Relaxed structures: SrSb2O6

Biaxial strain was applied to SrSb2O6 in the (0001) plane. Positive strain is tensile. The atoms and the rest of the lattice relaxed, so that the only stress is the imposed one.

SrSb2O6 (P-31m), relaxed in LAK (VASP):
{"group": "P-31m", "cell": {"a": 5.319, "c": 5.385}, "sites": [["O", "6k", 0, 0.3781, 0.2952], ["Sb", "2d", "1/3", "2/3", 0.5], ["Sr", "1a", 0, 0, 0]]}

SrSb2O6 (P-31m), relaxed in RPBE (SIESTA):
{"group": "P-31m", "cell": {"a": 5.453, "c": 5.539}, "sites": [["O", "6k", 0, 0.3791, 0.2916], ["Sb", "2d", "1/3", "2/3", 0.5], ["Sr", "1a", 0, 0, 0]]}

SrSb2O6 (P-31m), -1.2% biaxial strain in the (0001) plane, relaxed in PBE (VASP):
{"group": "P-31m", "cell": {"a": 5.289, "c": 5.525}, "sites": [["O", "6k", 0, 0.3751, 0.2948], ["Sb", "2d", "1/3", "2/3", 0.5], ["Sr", "1a", 0, 0, 0]]}

SrSb2O6 (P-31m), -1.2% biaxial strain in the (0001) plane, relaxed in RPBE (SIESTA):
{"group": "P-31m", "cell": {"a": 5.387, "c": 5.595}, "sites": [["O", "6k", 0, 0.3773, 0.2925], ["Sb", "2d", "1/3", "2/3", 0.5], ["Sr", "1a", 0, 0, 0]]}

SrSb2O6 (P-31m), -2.4% biaxial strain in the (0001) plane, relaxed in PBE (VASP):
{"group": "P-31m", "cell": {"a": 5.225, "c": 5.588}, "sites": [["O", "6k", 0, 0.3728, 0.2958], ["Sb", "2d", "1/3", "2/3", 0.5], ["Sr", "1a", 0, 0, 0]]}

SrSb2O6 (P-31m), -2.4% biaxial strain in the (0001) plane, relaxed in RPBE (SIESTA):
{"group": "P-31m", "cell": {"a": 5.322, "c": 5.651}, "sites": [["O", "6k", 0, 0.3753, 0.2933], ["Sb", "2d", "1/3", "2/3", 0.5], ["Sr", "1a", 0, 0, 0]]}

SrSb2O6 (P-31m), -3.6% biaxial strain in the (0001) plane, relaxed in PBE (VASP):
{"group": "P-31m", "cell": {"a": 5.161, "c": 5.652}, "sites": [["O", "6k", 0, 0.3702, 0.2968], ["Sb", "2d", "1/3", "2/3", 0.5], ["Sr", "1a", 0, 0, 0]]}

SrSb2O6 (P-31m), -3.6% biaxial strain in the (0001) plane, relaxed in LAK (VASP):
{"group": "P-31m", "cell": {"a": 5.128, "c": 5.594}, "sites": [["O", "6k", 0, 0.3709, 0.2988], ["Sb", "2d", "1/3", "2/3", 0.5], ["Sr", "1a", 0, 0, 0]]}

SrSb2O6 (P-31m), -3.6% biaxial strain in the (0001) plane, relaxed in RPBE (SIESTA):
{"group": "P-31m", "cell": {"a": 5.257, "c": 5.712}, "sites": [["O", "6k", 0, 0.3728, 0.2944], ["Sb", "2d", "1/3", "2/3", 0.5], ["Sr", "1a", 0, 0, 0]]}

SrSb2O6 (P-31m), -3.6% biaxial strain in the (0001) plane, other dimensions held, relaxed in PBE (VASP):
{"group": "P-31m", "cell": {"a": 5.161, "c": 5.464}, "sites": [["O", "6k", 0, 0.3718, 0.2911], ["Sb", "2d", "1/3", "2/3", 0.5], ["Sr", "1a", 0, 0, 0]]}

SrSb2O6 (P-31m), -3.6% biaxial strain in the (0001) plane, other dimensions held, relaxed in RPBE (SIESTA):
{"group": "P-31m", "cell": {"a": 5.257, "c": 5.539}, "sites": [["O", "6k", 0, 0.3739, 0.2893], ["Sb", "2d", "1/3", "2/3", 0.5], ["Sr", "1a", 0, 0, 0]]}
